Crystal record: BaHfGe (P4/nmm)

This crystal was derived from BaMnGe (P4/nmm) by replacing Mn by Hf.

Method
We optimised the atoms and lattice with plane-wave PBE in VASP, keeping the symmetry. For comparison we relaxed it with the machine-learned potential MACE-MPA-0.

Computing times, on virtual CPUs of a shared server
Method | k-points | One run
PBE (VASP) | 9×9×4 | 4.7 min on 1 CPU
MACE-MPA-0 | n/a | under 1 s on 1 CPU
One run is the wall time to compute the 6-atom cell from scratch, at fixed geometry with those k-points, plus any analysis of its bands, orbitals and charges, which differs between methods.

The density of states is a broadened average over interpolated bands, and can be 20% or more from the value at the Fermi level itself.

Structure
The crystal is tetragonal (P4/nmm). Its primitive cell in JSON:
{"lattice_angstrom": [[-4.4557, 0.0, 0.0], [0.0, -4.4557, 0.0], [0.0, 0.0, 10.3866]], "species": ["Hf", "Hf", "Ge", "Ge", "Ba", "Ba"], "fractional": [[0.5, 0.5, 0.0], [0.0, 0.0, 0.0], [0.5, 0.0, 0.8405], [0.0, 0.5, 0.1595], [0.0, 0.5, 0.6953], [0.5, 0.0, 0.3047]]}

Stability
At 0 K, MACE-MPA-0 finds a vibration that is very soft or unstable.

Properties
Property | PBE | MACE-MPA-0
Formation energy (eV/atom) | −0.415 | −0.438
Volume per atom (Å³) | 34.37 | 34.88
Density of states at E_F (states/eV per atom) | 1.25 | n/a

It has no band gap in PBE, and the states at the Fermi level are mainly Hf d. Local-orbital WC in the program SIESTA has no result, as it relaxes the parent to another structure.